Ir5CuAl4 (P4/mmm)

This crystal was built from Ni5CuAl4 (P4/mmm) by replacing Ni by Ir.

We optimised the atoms and lattice with plane-wave r2SCAN in our DFT code, keeping the symmetry. For comparison we relaxed it with PBEsol (our DFT code).

Computing times, on virtual CPUs of a shared AMD EPYC server
Method | k-points | One run
r2SCAN (our DFT code) | 10×10×2 | 59 s on 1 CPU
PBEsol (our DFT code) | 10×10×2 | 29 s on 1 CPU
SCAN (VASP) | 10×10×2 | not given
HSE06 (our DFT code) | 10×10×2 | 47 s on 4 CPUs
HSEsol (our DFT code) | 10×10×2 | 49 s on 4 CPUs
One run is the wall time to compute the 10-atom cell from scratch, at fixed geometry with those k-points, plus any analysis of its bands, orbitals and charges, which differs between methods.

The resistivity is only the part that phonons cause in a perfect, ordered crystal, by the Boltzmann equation with harmonic phonons and no thermal expansion. In tests, half of 74 compounds measured 1.1 to 2 times r2SCAN's value, or 1.2 to 2.1 times PBEsol's, in part from their defects. A quarter measured more, carbides often several times as much, and a few about a third less than was computed. Spin-orbit coupling is left out, and can matter with Ir: in tests with Ta, W, Re, Ir and Pt, leaving it out put the resistivity 4 to 36% low. The mean over directions is the inverse of the mean conductivity, and is near a polycrystal's value.

{"space_group": "P4/mmm (No. 123)", "abc_angstrom": [2.985, 2.985, 14.921], "angles": [90, 90, 90], "sites": [["Al", "2h", 0.5, 0.5, 0.1017], ["Al", "2h", 0.5, 0.5, 0.3057], ["Ir", "1a", 0, 0, 0], ["Ir", "2g", 0, 0, 0.1994], ["Ir", "2g", 0, 0, 0.3985], ["Cu", "1d", 0.5, 0.5, 0.5]]}

Property | Method and value
Formation energy (eV/atom) | r2SCAN gives −0.822, PBEsol gives −0.722
Volume per atom (Å³) | r2SCAN gives 13.29, PBEsol gives 13.22
Resistivity from phonons at 300 K (mean over directions), in μΩ cm | r2SCAN gives 6.41, PBEsol gives 7.27
Bulk modulus (GPa) | PBEsol gives 249

It has no band gap in r2SCAN, and the states at the Fermi level are mainly Ir d. It has none in HSE06 or HSEsol either.

At 0 K, r2SCAN finds no imaginary vibration in a supercell of 320 atoms.